Monoclinic YSc5N4 from first principles

YSc5N4 was derived from Sc3N2 (P-3m1) by replacing 16.7% of the Sc by Y in an ordered pattern.

How was it computed?
r2SCAN: meta-GGA DFT, gave the structure
PBEsol: plane-wave DFT, relaxed for itself
PET-OMat-S: machine-learned potential, relaxed for itself

Computing times, on virtual CPUs of a shared AMD EPYC server
Method | k-points | One run
r2SCAN | 10×10×10 | 1.7 min on 2 CPUs
PBEsol | 10×10×10 | 1.9 min on 1 CPU
r2SCAN+rVV10 | 10×10×10 | 67 s on 2 CPUs
PET-OMat-S | n/a | under 1 s on 1 CPU
One run is the wall time to compute the 10-atom cell from scratch, at fixed geometry with those k-points, plus any analysis of its bands, orbitals and charges, which differs between methods.

The density of states is a broadened average over interpolated bands, and can be 20% or more from the value at the Fermi level itself.

What does the calculation predict?
Property | r2SCAN | PBEsol | PET-OMat-S
Formation energy (eV/atom) | −1.700 | −1.630 | −1.538
Volume per atom (Å³) | 14.90 | 14.54 | 14.99
Bulk modulus (GPa) | n/a | 123 | 112
Density of states within 0.4 eV of E_F (states/eV per atom) | 0.36 | 0.36 | n/a
Shear modulus (GPa) | n/a | 76 | 68
Debye temperature from elasticity (K) | n/a | 574 | 544

It has no band gap in r2SCAN, and the states at the Fermi level are mainly Sc d.

What is known of its stability?
At 0 K, r2SCAN finds no imaginary vibration at the zone centre. Its r2SCAN energy of mixing from Sc3N2 and Y3N2 in the P-3m1 structure is +36 meV/atom.

Where are the atoms?
The crystal is monoclinic (C2/m). Its primitive cell in extended XYZ format, in Å:
10
Lattice="-1.6319 2.8265 0 4.9024 2.8304 -0.0028 3.2706 0.0039 -8.0657" pbc="T T T"
N 3.235 3.752 -1.468
N 1.67 0.964 -1.411
N 3.306 1.909 -6.601
N 4.871 4.696 -6.657
Y 0 0 0
Sc 1.635 2.828 -0.001
Sc 3.286 3.782 -5.513
Sc 6.523 3.766 -5.52
Sc 3.255 1.879 -2.556
Sc 0.018 1.895 -2.548